Relaxed structures: Rh3AgCu4

The amount of Mn in Rh3AgCu4 was varied, by putting it in place of one Cu atom (next to 6 Cu and 6 Rh) in cells of 32 and 8 atoms. In each cell the atoms and the lattice relaxed.

Mn substituting for Cu (next to 6 Cu and 6 Rh) in Rh3AgCu4 (P3m1), 6.25% Mn, spin-polarized, relaxed in PBEsol (VASP):
{"group": "P3m1", "cell": {"a": 5.318, "c": 17.034}, "sites": [["Ag", "1a", 0, 0, 0.3783], ["Ag", "3d", 0.5, 0.0001, 0.3779], ["Cu", "1b", "1/3", "2/3", 0.6247], ["Cu", "1c", "2/3", "1/3", 0.2463], ["Cu", "1c", "2/3", "1/3", 0.5099], ["Cu", "3d", 0.0002, 0.5001, 0.8724], ["Cu", "3d", 0.1658, 0.3316, 0.2469], ["Cu", "3d", 0.1665, 0.333, 0.5097], ["Cu", "3d", 0.3331, 0.1666, 0.6255], ["Mn", "1a", 0, 0, 0.8709], ["Rh", "1b", "1/3", "2/3", 0.1249], ["Rh", "1c", "2/3", "1/3", 0.7487], ["Rh", "1c", "2/3", "1/3", 0.9967], ["Rh", "3d", 0.1662, 0.3325, 0.9955], ["Rh", "3d", 0.1672, 0.3344, 0.7498], ["Rh", "3d", 0.3336, 0.1668, 0.1222]]}

Mn substituting for Cu (next to 6 Cu and 6 Rh) in Rh3AgCu4 (P3m1), 25% Mn, spin-polarized, relaxed in PBEsol (VASP):
8
Lattice="2.6446 0 0 -1.3223 2.2903 0 0 0 16.9433" pbc="T T T"
Rh 1.322 0.763 2.052
Cu 0 1.527 4.161
Ag 0 0 6.402
Cu 0 1.527 8.655
Cu 1.322 0.763 10.637
Rh 0 1.527 12.812
Mn 0 0 14.777
Rh 0 1.527 16.748
